Relaxed structures: MgWO4

In MgWO4, one Mg atom in 4 was replaced by V or Se. All runs used one cell of 24 atoms, in which the atoms and the lattice relaxed.

V substituting for Mg in MgWO4 (P2/c), 1 in 4, spin-polarized, relaxed in r2SCAN (VASP):
24
Lattice="-4.6161 0 -4.975 4.7292 0 -4.9319 4.6726 -5.6867 0.0215" pbc="T T T"
W 2.435 -3.857 -8.658
Mg 0.095 -0.956 -8.673
O 3.635 -4.978 -7.886
O 3.441 -2.224 -7.752
O 1.405 -3.455 -7.092
O 1.215 -0.685 -6.927
V 4.743 -4.817 -6.17
W 2.421 -1.824 -6.184
O -1.074 -0.685 -5.456
O 3.609 -0.697 -5.427
O -1.263 -3.455 -5.291
O 3.424 -3.459 -5.272
O 1.383 -2.224 -4.625
O 6.046 -2.224 -4.588
O 1.178 -4.985 -4.454
O 5.852 -4.978 -4.455
W 2.379 -3.866 -3.704
Mg 0.046 -0.956 -3.711
O 3.58 -4.985 -2.955
O 3.375 -2.224 -2.784
O 1.334 -3.459 -2.137
O 1.149 -0.697 -1.981
Mg 4.687 -4.725 -1.217
W 2.336 -1.824 -1.225

V substituting for Mg in MgWO4 (P2/c), 1 in 4, spin-polarized, relaxed in PBEsol (VASP):
24
Lattice="-4.599 0 -4.9715 4.7161 0 -4.9325 4.6575 -5.6613 0.0195" pbc="T T T"
W 2.431 -3.825 -8.656
Mg 0.098 -0.947 -8.655
O 3.64 -4.929 -7.839
O 3.428 -2.209 -7.767
O 1.394 -3.429 -7.091
O 1.209 -0.651 -6.882
V 4.731 -4.81 -6.17
W 2.421 -1.833 -6.186
O -1.062 -0.651 -5.498
O 3.606 -0.701 -5.417
O 3.43 -3.469 -5.29
O -1.248 -3.429 -5.289
O 1.385 -2.23 -4.621
O 6.033 -2.209 -4.574
O 5.821 -4.929 -4.502
O 1.17 -4.973 -4.445
W 2.373 -3.844 -3.704
Mg 0.049 -0.947 -3.725
O 3.576 -4.973 -2.963
O 3.361 -2.23 -2.788
O 1.315 -3.469 -2.119
O 1.139 -0.701 -1.991
Mg 4.672 -4.715 -1.219
W 2.324 -1.833 -1.223
